Monoclinic SrCa3Ag6In2 from first principles

This crystal was modelled from Sr2Ag3In (Cm) by replacing 75% of the Sr by Ca in an ordered pattern.

We optimised the atoms and lattice with plane-wave r2SCAN in our DFT code, keeping the symmetry. For comparison we relaxed it with PBEsol (our DFT code) and the machine-learned potential PET-OMat-S.

Computing times, on virtual CPUs of a shared AMD EPYC server
Method | k-points | One run
r2SCAN (our DFT code) | 6×4×4 | 2.7 min on 1 CPU
PBEsol (our DFT code) | 6×4×4 | 1.8 min on 1 CPU
PET-OMat-S | n/a | under 1 s on 1 CPU
One run is the wall time to compute the 12-atom cell from scratch, at fixed geometry with those k-points, plus any analysis of its bands, orbitals and charges, which differs between methods.

The density of states is a broadened average over interpolated bands, and can be 20% or more from the value at the Fermi level itself.

The crystal is monoclinic (Pm). Its primitive cell in POSCAR format:
SrCa3Ag6In2
1.0
0 4.7276 0
-4.9118 0 5.6868
5.8961 0 5.9169
Ca Sr Ag In
3 1 6 2
Direct
0 0.0037 0.0014
0 0.5014 0.9043
0.5 0.9898 0.3889
0.5 0.4941 0.5064
0 0.1833 0.62
0.5 0.7009 0.1058
0 0.8015 0.6023
0.5 0.3061 0.1101
0 0.6982 0.2841
0.5 0.1993 0.802
0 0.3028 0.2818
0.5 0.823 0.7765

Property | Method and value
Formation energy (eV/atom) | r2SCAN gives −0.343, PBEsol gives −0.325, PET-OMat-S gives −0.345
Volume per atom (Å³) | r2SCAN gives 24.66, PBEsol gives 23.79, PET-OMat-S gives 25.37
Bulk modulus (GPa) | PBEsol gives 54, PET-OMat-S gives 44
Density of states within 0.4 eV of E_F (states/eV per atom) | r2SCAN gives 0.50, PBEsol gives 0.52
Shear modulus (GPa) | PBEsol gives 18, PET-OMat-S gives 14
Debye temperature from elasticity (K) | PBEsol gives 195, PET-OMat-S gives 175

It has no band gap in r2SCAN. GAM in the program VASP disagrees on the formation energy, giving −0.087 eV/atom.

At 0 K, r2SCAN finds no imaginary vibration at the zone centre. Its r2SCAN energy of mixing from Sr2Ag3In and Ca2Ag3In in the Cm structure is +4 meV/atom.